Crystal record: CaSn2CdO4 (Pm)

CaSn2CdO4 was derived from MgSn2ZnO4 (Pm; itself made from SnO by substitution) by replacing Zn by Cd, then replacing Mg by Ca.

Structure relaxed by LDA in the program VASP. Relaxed separately: the machine-learned potential MACE-MPA-0.

Computing times, on virtual CPUs of a shared server
Method | k-points | One run
LDA (VASP) | 8×10×5 | 4.1 min on 2 CPUs
MACE-MPA-0 | n/a | under 1 s on 1 CPU
One run is the wall time to compute the 8-atom cell from scratch, at fixed geometry with those k-points, plus any analysis of its bands, orbitals and charges, which differs between methods.

A machine-learned potential finds that this structure, once disturbed, distorts and gains at least 79 meV per atom.

Monoclinic, Pm (No. 6), with a = 5.064 Å, b = 3.668 Å, c = 7.701 Å, β = 103.5°
O 1b (0.326, 1/2, 0.248), 1a (0.919, 0, 0.009), 1b (0.749, 1/2, 0.730), 1a (0.518, 0, 0.510)
Ca 1b (0.133, 1/2, 0.961)
Cd 1a (0.098, 0, 0.305)
Sn 1a (0.574, 0, 0.799), 1b (0.682, 1/2, 0.439)

Ca has 4 O at 2.20 to 2.31 Å; Cd has 4 O at 2.25 to 2.33 Å; Sn has 4 O at 2.04 to 2.18 Å.

At 0 K, MACE-MPA-0 finds it unstable against strain.

Method | Band gap (eV) | Formation energy (eV/atom) | Volume per atom (Å³)
LDA | 0.84 | −1.836 | 17.38
MACE-MPA-0 | n/a | −1.695 | 18.67

In LDA the gap is indirect.